Relaxed structures: Au3AgIn

One point defect at a time was put into Au3AgIn: In vacancy; Au vacancy (next to 3 Ag, 6 Au and 2 In). The perfect cell has 30 atoms. Its lattice was held, and the atoms relaxed.

A neutral In vacancy in Au3AgIn (P3m1), 30-atom cell, relaxed in PBE (VASP):
{"group": "P31m", "cell": {"a": 7.966, "c": 11.475}, "sites": [["Ag", "3c", 0, 0.6722, 0.8274], ["Ag", "3c", 0, 0.6767, 0.3291], ["Au", "1a", 0, 0, 0.4428], ["Au", "1a", 0, 0, 0.9223], ["Au", "2b", "1/3", "2/3", 0.4145], ["Au", "2b", "1/3", "2/3", 0.9142], ["Au", "3c", 0, 0.3349, 0.9842], ["Au", "3c", 0, 0.3363, 0.4957], ["Au", "3c", 0, 0.6701, 0.0834], ["Au", "3c", 0, 0.6726, 0.5836], ["In", "1a", 0, 0, 0.1901], ["In", "2b", "1/3", "2/3", 0.175], ["In", "2b", "1/3", "2/3", 0.6744]]}

A neutral Au vacancy (next to 3 Ag, 6 Au and 2 In) in Au3AgIn (P3m1), 30-atom cell, relaxed in PBE (VASP):
{"group": "P31m", "cell": {"a": 7.966, "c": 11.475}, "sites": [["Ag", "3c", 0, 0.6507, 0.3301], ["Ag", "3c", 0, 0.6867, 0.8322], ["Au", "1a", 0, 0, 0.3754], ["Au", "2b", "1/3", "2/3", 0.4372], ["Au", "2b", "1/3", "2/3", 0.9352], ["Au", "3c", 0, 0.2967, 0.9763], ["Au", "3c", 0, 0.3127, 0.4859], ["Au", "3c", 0, 0.6444, 0.0819], ["Au", "3c", 0, 0.6522, 0.5881], ["In", "1a", 0, 0, 0.1332], ["In", "1a", 0, 0, 0.6684], ["In", "2b", "1/3", "2/3", 0.1927], ["In", "2b", "1/3", "2/3", 0.695]]}
